Computed properties of Hf4PdAl (I422)

This crystal was built from Hf4NiAl (I422) by replacing Ni by Pd.

How was it computed?
The geometry is from PBEsol (our DFT code, 420 eV cutoff) under symmetry constraints. Values from the hybrid HSE06 (our DFT code), the machine-learned potential PET-OMat-S and r2SCAN (our DFT code) follow a separate relaxation.

Computing times, on virtual CPUs of a shared AMD EPYC server
Method | k-points | One run
PBEsol (our DFT code) | 10×10×10 | 64 s on 1 CPU
r2SCAN (our DFT code) | 10×10×10 | 76 s on 1 CPU
mBEEF (VASP) | 10×10×10 | not given
HSE06 (our DFT code) | 8×8×8 | 72 s on 8 CPUs
PET-OMat-S | n/a | under 1 s on 1 CPU
One run is the wall time to compute the 6-atom cell from scratch, at fixed geometry with those k-points, plus any analysis of its bands, orbitals and charges, which differs between methods.

HSE06 tends to make a metal's bands too wide and its moments too large, so a GGA is often nearer to measurement. The density of states is a broadened average over interpolated bands, and can be 20% or more from the value at the Fermi level itself.

Where are the atoms?
{"space_group": "I422 (No. 97)", "abc_angstrom": [6.754, 6.754, 5.079], "angles": [90, 90, 90], "sites": [["Al", "2b", 0, 0, 0.5], ["Pd", "2a", 0, 0, 0], ["Hf", "8j", 0.3469, 0.1531, 0.25]]}

What does the calculation predict?
Property | PBEsol | HSE06 | PET-OMat-S | r2SCAN
Formation energy (eV/atom) | −0.352 | −0.378 | −0.347 | −0.366
Volume per atom (Å³) | 19.31 | 20.02 | 20.01 | 19.79
Bulk modulus (GPa) | 131 | n/a | 114 | 128
Density of states at E_F (states/eV per atom) | 1.04 | 0.80 | n/a | 0.97
Shear modulus (GPa) | 24 | n/a | 25 | 24
Debye temperature from elasticity (K) | 176 | n/a | 180 | 177
Highest phonon at Γ (cm⁻¹) | 363 | 336 | 338 | 346

It has no band gap in PBEsol, and the states at the Fermi level are mainly Hf d. It has none in HSE06 either.

What is known of its stability?
At 0 K, PBEsol finds no imaginary vibration at the zone centre.